Relaxed structures: ZrTi2NbN4

In ZrTi2NbN4, every Ti atom was replaced by V, Mo or Hf. Each began in the structure of ZrTi2NbN4, and the atoms and the lattice relaxed within its symmetry.

ZrTi2NbN4 (P4/mmm), relaxed in PBEsol:
{"group": "P4/mmm", "cell": {"a": 3.081, "c": 8.705}, "sites": [["N", "1c", 0.5, 0.5, 0], ["N", "1d", 0.5, 0.5, 0.5], ["N", "2g", 0, 0, 0.2527], ["Nb", "1b", 0, 0, 0.5], ["Ti", "2h", 0.5, 0.5, 0.2578], ["Zr", "1a", 0, 0, 0]]}

ZrMo2NbN4 (P4/mmm), unstable to distortion according to a learned potential, relaxed in PBEsol:
{"group": "P4/mmm", "cell": {"a": 3.1, "c": 8.745}, "sites": [["Mo", "2h", 0.5, 0.5, 0.2534], ["N", "1c", 0.5, 0.5, 0], ["N", "1d", 0.5, 0.5, 0.5], ["N", "2g", 0, 0, 0.2539], ["Nb", "1b", 0, 0, 0.5], ["Zr", "1a", 0, 0, 0]]}

ZrHf2NbN4 (P4/mmm), unstable to distortion according to a learned potential, relaxed in PBEsol:
{"group": "P4/mmm", "cell": {"a": 3.169, "c": 8.989}, "sites": [["Hf", "2h", 0.5, 0.5, 0.2564], ["N", "1c", 0.5, 0.5, 0], ["N", "1d", 0.5, 0.5, 0.5], ["N", "2g", 0, 0, 0.2514], ["Nb", "1b", 0, 0, 0.5], ["Zr", "1a", 0, 0, 0]]}

ZrMo2NbN4 (P4/mmm), held on the lattice of ZrTi2NbN4, relaxed in r2SCAN:
{"group": "P4/mmm", "cell": {"a": 3.103, "c": 8.77}, "sites": [["Mo", "2h", 0.5, 0.5, 0.2532], ["N", "1c", 0.5, 0.5, 0], ["N", "1d", 0.5, 0.5, 0.5], ["N", "2g", 0, 0, 0.2541], ["Nb", "1b", 0, 0, 0.5], ["Zr", "1a", 0, 0, 0]]}

ZrMo2NbN4 (P4/mmm), held on the lattice of ZrTi2NbN4, relaxed in PBEsol:
{"group": "P4/mmm", "cell": {"a": 3.081, "c": 8.705}, "sites": [["Mo", "2h", 0.5, 0.5, 0.2532], ["N", "1c", 0.5, 0.5, 0], ["N", "1d", 0.5, 0.5, 0.5], ["N", "2g", 0, 0, 0.2538], ["Nb", "1b", 0, 0, 0.5], ["Zr", "1a", 0, 0, 0]]}
